TiBi2 (Fddd)

The starting structure is a calculated one from the Open Quantum Materials Database.

We optimised the atoms and lattice with plane-wave r2SCAN in our DFT code, keeping the symmetry. We then ran the hybrid HSE06 (our DFT code) on the result. For comparison we relaxed it with PBEsol (our DFT code) and the machine-learned potential PET-OMat-S.

Computing times, on virtual CPUs of a shared AMD EPYC server
Method | k-points | One run
r2SCAN (our DFT code) | 6×6×6 | 1.9 min on 1 CPU
r2SCAN (VASP) | 6×6×6 | not given
PBEsol (our DFT code) | 6×6×6 | 60 s on 1 CPU
mTASK (VASP) | 6×6×6 | not given
r2SCAN+D3(BJ)-ATM (our DFT code) | 6×6×6 | 64 s on 1 CPU
HSE06 (our DFT code) | 6×6×6 | 71 s on 12 CPUs
HISS (our DFT code) | 6×6×6 | 89 s on 12 CPUs
PET-OMat-S | n/a | under 1 s on 1 CPU
One run is the wall time to compute the 12-atom cell from scratch, at fixed geometry with those k-points, plus any analysis of its bands, orbitals and charges, which differs between methods.

HSE06 tends to make a metal's bands too wide and its moments too large, so a GGA is often nearer to measurement. The density of states is a broadened average over interpolated bands, and can be 20% or more from the value at the Fermi level itself.

{"space_group": "Fddd (No. 70, origin choice 1)", "abc_angstrom": [5.796, 10.238, 19.652], "angles": [90, 90, 90], "sites": [["Ti", "16g", 0, 0, 0.3736], ["Bi", "16f", 0, 0.3328, 0], ["Bi", "16g", 0, 0, 0.0783]]}

Property | r2SCAN | HSE06 | PBEsol | PET-OMat-S
Formation energy (eV/atom) | −0.163 | n/a | −0.222 | −0.098
Volume per atom (Å³) | 24.29 | n/a | 23.53 | 24.58
Bulk modulus (GPa) | n/a | n/a | 82 | 72
Density of states within 0.4 eV of E_F (states/eV per atom) | 0.53 | 0.41 | 0.59 | n/a
Shear modulus (GPa) | n/a | n/a | 43 | 32
Debye temperature from elasticity (K) | n/a | n/a | 228 | 199

It has no band gap in r2SCAN, and the states at the Fermi level are mainly Ti d and Bi p. It has none in HSE06 or HISS either.

The measured lattice constant a is 5.7654 Å at 298 K (Watanabe et al., 2016), while r2SCAN gives 5.796 Å. The measured lattice constant b is 10.3155 Å at 298 K (Watanabe et al., 2016), while r2SCAN gives 10.238 Å. The measured lattice constant c is 19.4879 Å at 298 K (Watanabe et al., 2016), while r2SCAN gives 19.652 Å. The measured volume per atom is 24.15 Å³ at 298 K (Watanabe et al., 2016), while r2SCAN gives 24.29 Å³.

At 0 K, PBEsol finds no imaginary vibration at the zone centre.